Relaxed structures: InAl4P2As3

Films of InAl4P2As3 with (11-20) faces were cut to different thicknesses. Each has the bulk's composition, and bare surfaces. Indices refer to the conventional cell of the ordered crystal (R3m). The in-plane lattice was held at the bulk's, and all atoms relaxed.

The (11-20) surface of InAl4P2As3 (R3m), 4.0 Å film, relaxed in PBEsol (VASP):
20
Lattice="16.5908 0 0 -0.9686 6.8754 0 0 0 15.0044" pbc="T T F"
As 1.655 3.931 6.033
As 15.432 1.125 6.25
As 8.675 2.605 6.265
P 11.571 5.288 6.439
P 4.827 6.797 6.409
Al -0.391 3.247 7.186
In 2.566 6.055 7.24
Al 13.325 0.447 7.268
Al 6.565 1.944 7.287
Al 9.495 4.656 7.287
Al 9.979 1.218 7.717
Al 12.841 3.884 7.736
Al 6.08 5.382 7.718
In 3.05 2.617 7.764
Al -0.875 6.685 7.819
P 12.055 1.85 8.566
P 5.312 3.359 8.595
As 8.191 6.043 8.739
As 14.948 4.563 8.754
As 2.139 0.493 8.972

The (11-20) surface of InAl4P2As3 (R3m), 6.0 Å film, relaxed in PBEsol (VASP):
30
Lattice="16.5908 0 0 -0.9686 6.8754 0 0 0 17.0088" pbc="T T F"
As 1.876 3.66 6.056
As 15.517 0.974 6.259
As 8.851 2.415 6.278
P 11.72 5.162 6.416
P 5.046 6.62 6.394
In 2.611 6.057 6.723
Al -0.396 3.239 6.854
Al 9.505 4.663 6.924
Al 13.243 0.491 6.961
Al 6.563 1.943 6.969
Al 16.268 0.18 8.504
As 2.141 0.448 8.504
Al 9.661 1.594 8.504
P 12.052 1.861 8.504
In 2.771 2.978 8.504
P 5.354 3.313 8.504
Al 12.483 4.255 8.504
As 14.961 4.583 8.504
Al 5.746 5.724 8.504
As 8.215 6.026 8.504
Al 13.243 0.491 10.048
Al 6.563 1.943 10.04
Al 9.505 4.663 10.084
Al -0.396 3.239 10.154
In 2.611 6.057 10.286
P 11.72 5.162 10.593
P 5.046 6.62 10.614
As 15.517 0.974 10.749
As 8.851 2.415 10.73
As 1.876 3.66 10.952

The (11-20) surface of InAl4P2As3 (R3m), 8.0 Å film, relaxed in PBEsol (VASP):
40
Lattice="16.5908 0 0 -0.9686 6.8754 0 0 0 19.0132" pbc="T T F"
As 1.828 3.692 5.923
As 15.525 0.969 6.244
As 8.867 2.413 6.259
P 5.066 6.612 6.425
P 11.69 5.171 6.458
In 2.652 5.99 6.814
Al -0.355 3.198 6.931
Al 13.311 0.448 7.108
Al 6.644 1.892 7.111
Al 9.517 4.609 7.072
In 2.864 2.884 8.227
Al 16.387 0.092 8.372
Al 9.745 1.513 8.376
Al 12.529 4.194 8.43
P 5.388 3.262 8.55
As 14.985 4.533 8.547
Al 5.784 5.648 8.451
As 2.227 0.396 8.567
P 12.108 1.817 8.582
As 8.238 5.983 8.6
As 8.723 2.545 10.414
As 1.743 3.834 10.447
P 11.624 5.255 10.431
As 15.469 1.095 10.466
P 4.904 6.7 10.464
Al 13.013 0.756 10.583
Al 6.268 2.21 10.562
Al 15.903 3.529 10.642
Al 9.261 4.951 10.637
In 2.38 6.322 10.786
Al 10.001 1.172 11.941
Al 12.826 3.885 11.905
Al 6.16 5.33 11.902
Al -0.84 6.636 12.082
In 3.136 2.553 12.199
P 12.175 1.733 12.555
P 5.551 3.174 12.588
As 15.041 4.407 12.77
As 8.383 5.851 12.754
As 2.313 0.254 13.09
